Cubic Hf6PdSb from first principles

This crystal was modelled from Ti6PdSb (Pm-3) by replacing Ti by Hf.

We optimised the atoms and lattice with plane-wave r2SCAN in our DFT code, keeping the symmetry. We then ran RPA@r2SCAN (VASP) on the result. For comparison we relaxed it with the hybrid HISS (our DFT code) and PBEsol (our DFT code).

Computing times, on virtual CPUs of a shared AMD EPYC server
Method | k-points | One run
r2SCAN (our DFT code) | 7×7×7 | 55 s on 1 CPU
PBEsol (our DFT code) | 7×7×7 | 33 s on 1 CPU
LAK (VASP) | 7×7×7 | not given
r2SCAN-L (VASP) | 7×7×7 | not given
HISS (our DFT code) | 6×6×6 | 59 s on 8 CPUs
RPA@r2SCAN (VASP) | n/a | not given
PBEsol+DMFT (w2dynamics) | 8×8×8 | not given
One run is the wall time to compute the 8-atom cell from scratch, at fixed geometry with those k-points, plus any analysis of its bands, orbitals and charges, which differs between methods. The RPA's time for a cell covers about twenty starts of its program, on the primitive cell and several k-meshes, which count as one run. DMFT's k-points and times are for primitive cells, which can have fewer atoms, and one run covers its bands and all the iterations of its loop.

The RPA's numerical error is about 5 meV per atom in a crystal with a clear gap and 15 in one without, or at times three times that, so it doesn't resolve smaller differences. HISS tends to make a metal's bands too wide and its moments too large, so a GGA is often nearer to measurement. HISS is a doubly range-separated hybrid on PBE, with exact exchange only at middle range. The density of states is a broadened average over interpolated bands, and can be 20% or more from the value at the Fermi level itself.

Formation energy (eV/atom): r2SCAN gives −0.295, PBEsol gives −0.316, RPA@r2SCAN gives −0.260
Volume per atom (Å³): r2SCAN gives 20.59, HISS gives 20.79, PBEsol gives 20.02
Bulk modulus (GPa): r2SCAN gives 124, PBEsol gives 128
Density of states within 0.4 eV of E_F (states/eV per atom): r2SCAN gives 0.89, HISS gives 0.65, PBEsol gives 0.93
Shear modulus (GPa): r2SCAN gives 58, PBEsol gives 58
Debye temperature from elasticity (K): r2SCAN gives 256, PBEsol gives 253

It has no band gap in r2SCAN, and the states at the Fermi level are mainly Hf d. It has none in HISS either. Dynamical mean-field theory (PBEsol+DMFT in w2dynamics; U = 5.1 eV and J = 0.7 eV on Pd d; a static U of 2 eV on Sb p) describes the paramagnet at 600 K. Such results depend on U and J, and some true Mott insulators stay metals. The paramagnet is a Fermi liquid. It has a mass enhancement of 1.0 and no large unscreened d moment.

At 0 K, PBEsol finds no imaginary vibration at the zone centre.

The crystal is cubic (Pm-3). Its primitive cell in extended XYZ format, in Å:
8
Lattice="5.4818 0 0 0 5.4818 0 0 0 5.4818" pbc="T T T"
Hf 1.341 0 2.741
Hf 4.141 0 2.741
Hf 2.741 1.341 0
Hf 2.741 4.141 0
Hf 0 2.741 1.341
Hf 0 2.741 4.141
Pd 0 0 0
Sb 2.741 2.741 2.741